Crystal record: Y4NbN5 (I4)

The starting structure is a calculated one from the Alexandria database (agm006131525).

Our DFT code relaxed the cell in r2SCAN, with our DFT code's soft PAW datasets, plane waves to 500 eV, Gaussian smearing of 0.1 eV. A copy was also relaxed with PBEsol (our DFT code) and the machine-learned potential PET-OMat-S.

Computing times, on virtual CPUs of a shared AMD EPYC server
Method | k-points | One run
r2SCAN (our DFT code) | 8×8×8 | 92 s on 1 CPU
r2SCAN (VASP) | 8×8×8 | not given
PBEsol (our DFT code) | 8×8×8 | 57 s on 1 CPU
r2SCAN+SOC (our DFT code) | 8×8×8 | 92 s on 2 CPUs
MS-PBEl (VASP) | 8×8×8 | not given
HSE06 (our DFT code) | 8×8×8 | 68 s on 8 CPUs
PET-OMat-S | n/a | under 1 s on 1 CPU
PBEsol+DMFT (w2dynamics) | 8×8×8 | not given
One run is the wall time to compute the 10-atom cell from scratch, at fixed geometry with those k-points, plus any analysis of its bands, orbitals and charges, which differs between methods. DMFT's k-points and times are for primitive cells, which can have fewer atoms, and one run covers its bands and all the iterations of its loop.

The density of states is a broadened average over interpolated bands, and can be 20% or more from the value at the Fermi level itself.

The crystal is tetragonal (I4). Its primitive cell in fractional coordinates:
a, b, c = 5.841, 5.841, 5.841 Å; α, β, γ = 99.82°, 99.82°, 131.21°
N 0.9636 0.9636 0
N 0.598 0.7861 0.3777
N 0.2204 0.598 0.8119
N 0.4084 0.2204 0.6223
N 0.7861 0.4084 0.1881
Y 0.0998 0.2986 0.3993
Y 0.7005 0.0998 0.8012
Y 0.8993 0.7005 0.6007
Y 0.2986 0.8993 0.1988
Nb 0.5269 0.5269 0

Property | r2SCAN | PBEsol | PET-OMat-S
Formation energy (eV/atom) | −1.778 | −1.705 | −1.612
Volume per atom (Å³) | 13.66 | 13.31 | 13.69
Bulk modulus (GPa) | n/a | 168 | 174
Density of states at E_F (states/eV per atom) | 0.28 | 0.27 | n/a
Shear modulus (GPa) | n/a | 131 | 123
Debye temperature from elasticity (K) | n/a | 623 | 609
Highest phonon at Γ (cm⁻¹) | n/a | 511 | 496

It has no band gap in r2SCAN, and the states at the Fermi level are mainly Nb d and Y d. It has none in HSE06 either. Dynamical mean-field theory (PBEsol+DMFT in w2dynamics; U = 3.1 eV and J = 0.48 eV on Nb d; a static U of 6 eV on N p) describes the paramagnet at 600 K. Such results depend on U and J, and some true Mott insulators stay metals. The paramagnet is a Fermi liquid. It has a mass enhancement of 1.1 and no large unscreened d moment.

At 0 K, PBEsol finds no imaginary vibration at the zone centre, though PET-OMat-S finds it unstable, with imaginary vibration in a supercell of 80 atoms (down to 80i cm⁻¹).